Relaxed structures: Li4Br3Cl

Shear strain was applied to Li4Br3Cl between [001] and [110]. The strain is the decrease of the right angle between them, in hundredths of a radian. Only the atoms relaxed in the strained cells.

Li4Br3Cl (Pm-3m), relaxed in r2SCAN (GPAW):
{"group": "Pm-3m", "cell": {"a": 5.41}, "sites": [["Br", "3d", 0, 0, 0.5], ["Cl", "1b", 0.5, 0.5, 0.5], ["Li", "1a", 0, 0, 0], ["Li", "3c", 0, 0.5, 0.5]]}

Li4Br3Cl (Pm-3m), +1.12% shear strain between [001] and [110], relaxed in PBE (ABINIT):
{"group": "C2/m", "cell": {"a": 7.681, "b": 7.68, "c": 5.431, "beta": 90.64}, "sites": [["Br", "2c", 0, 0, 0.5], ["Br", "4e", 0.25, 0.25, 0], ["Cl", "2d", 0, 0.5, 0.5], ["Li", "2a", 0, 0, 0], ["Li", "2b", 0, 0.5, 0], ["Li", "4f", 0.25, 0.25, 0.5]]}

Li4Br3Cl (Pm-3m), +1.12% shear strain between [001] and [110], relaxed in PBEsol (VASP):
{"group": "C2/m", "cell": {"a": 7.541, "b": 7.541, "c": 5.332, "beta": 90.64}, "sites": [["Br", "2c", 0, 0, 0.5], ["Br", "4e", 0.25, 0.25, 0], ["Cl", "2d", 0, 0.5, 0.5], ["Li", "2a", 0, 0, 0], ["Li", "2b", 0, 0.5, 0], ["Li", "4f", 0.25, 0.25, 0.5]]}

Li4Br3Cl (Pm-3m), +1.12% shear strain between [001] and [110], relaxed in r2SCAN (GPAW):
{"group": "C2/m", "cell": {"a": 7.651, "b": 7.651, "c": 5.41, "beta": 90.64}, "sites": [["Br", "2c", 0, 0, 0.5], ["Br", "4e", 0.25, 0.25, 0], ["Cl", "2d", 0, 0.5, 0.5], ["Li", "2a", 0, 0, 0], ["Li", "2b", 0, 0.5, 0], ["Li", "4f", 0.25, 0.25, 0.5]]}

Li4Br3Cl (Pm-3m), +2.25% shear strain between [001] and [110], relaxed in PBE (ABINIT):
{"group": "C2/m", "cell": {"a": 7.681, "b": 7.68, "c": 5.431, "beta": 91.29}, "sites": [["Br", "2c", 0, 0, 0.5], ["Br", "4e", 0.25, 0.25, 0], ["Cl", "2d", 0, 0.5, 0.5], ["Li", "2a", 0, 0, 0], ["Li", "2b", 0, 0.5, 0], ["Li", "4f", 0.25, 0.25, 0.5]]}

Li4Br3Cl (Pm-3m), +2.25% shear strain between [001] and [110], relaxed in PBEsol (VASP):
{"group": "C2/m", "cell": {"a": 7.541, "b": 7.541, "c": 5.333, "beta": 91.29}, "sites": [["Br", "2c", 0, 0, 0.5], ["Br", "4e", 0.25, 0.25, 0], ["Cl", "2d", 0, 0.5, 0.5], ["Li", "2a", 0, 0, 0], ["Li", "2b", 0, 0.5, 0], ["Li", "4f", 0.25, 0.25, 0.5]]}

Li4Br3Cl (Pm-3m), +3.38% shear strain between [001] and [110], relaxed in PBE (ABINIT):
{"group": "C2/m", "cell": {"a": 7.682, "b": 7.68, "c": 5.432, "beta": 91.94}, "sites": [["Br", "2c", 0, 0, 0.5], ["Br", "4e", 0.25, 0.25, 0], ["Cl", "2d", 0, 0.5, 0.5], ["Li", "2a", 0, 0, 0], ["Li", "2b", 0, 0.5, 0], ["Li", "4f", 0.25, 0.25, 0.5]]}

Li4Br3Cl (Pm-3m), +3.38% shear strain between [001] and [110], relaxed in PBEsol (VASP):
{"group": "C2/m", "cell": {"a": 7.542, "b": 7.541, "c": 5.333, "beta": 91.94}, "sites": [["Br", "2c", 0, 0, 0.5], ["Br", "4e", 0.25, 0.25, 0], ["Cl", "2d", 0, 0.5, 0.5], ["Li", "2a", 0, 0, 0], ["Li", "2b", 0, 0.5, 0], ["Li", "4f", 0.25, 0.25, 0.5]]}

Li4Br3Cl (Pm-3m), +3.38% shear strain between [001] and [110], relaxed in r2SCAN (GPAW):
{"group": "C2/m", "cell": {"a": 7.652, "b": 7.651, "c": 5.411, "beta": 91.94}, "sites": [["Br", "2c", 0, 0, 0.5], ["Br", "4e", 0.25, 0.25, 0], ["Cl", "2d", 0, 0.5, 0.5], ["Li", "2a", 0, 0, 0], ["Li", "2b", 0, 0.5, 0], ["Li", "4f", 0.25, 0.25, 0.5]]}
